Crystal record: HfTi2Ni2Si3 (Pm)

The starting structure is that of TiSi (Pnma), with 1/2 of the Ti replaced by Ni and 1/4 of the Si replaced by Hf in one ordered arrangement.

Method
The geometry is from PBEsol (VASP, 450 eV cutoff) under symmetry constraints. Values from the machine-learned potential PET-OMat-S and rSCAN (VASP) follow a separate relaxation.

Computing times, on virtual CPUs of a shared server
Method | k-points | One run
PBEsol (VASP) | 9×11×6 | 2.7 min on 4 CPUs
rSCAN (VASP) | 9×11×6 | 2.4 min on 16 CPUs
PET-OMat-S | n/a | under 1 s on 1 CPU
One run is the wall time to compute the 8-atom cell from scratch, at fixed geometry with those k-points, plus any analysis of its bands, orbitals and charges, which differs between methods.

The density of states is a broadened average over interpolated bands, and can be 20% or more from the value at the Fermi level itself. The properties listed below are for a state with no moment on Ni. The k-mesh alone can make changes of about 3% in the density of states, so its trend here is hardly resolved.

Structure
data_HfTi2Ni2Si3
_symmetry_space_group_name_H-M 'Pm'
_symmetry_Int_Tables_number 6
_cell_length_a 4.61
_cell_length_b 3.676
_cell_length_c 6.71
_cell_angle_alpha 90
_cell_angle_beta 95.75
_cell_angle_gamma 90
loop_
_atom_site_label
_atom_site_fract_x
_atom_site_fract_y
_atom_site_fract_z
Si1 0.8247 0.5 0.4509
Si2 0.1556 0 0.542
Si3 0.7958 0.5 0.0145
Ti1 0.3215 0.5 0.3203
Ti2 0.6674 0 0.701
Ni1 0.82 0 0.236
Ni2 0.1348 0.5 0.7382
Hf1 0.2801 0 0.9971

Stability
At 0 K, PET-OMat-S finds no imaginary vibration in a supercell of 64 atoms.

Properties
Property | PBEsol | PET-OMat-S | rSCAN
Formation energy (eV/atom) | −0.520 | −0.475 | n/a
Volume per atom (Å³) | 14.14 | 14.68 | 14.41
Bulk modulus (GPa) | n/a | 125 | n/a
Density of states at E_F (states/eV per atom) | 1.01 | n/a | 0.91

It has no band gap in PBEsol, and the states at the Fermi level are mainly Ti d and Ni d.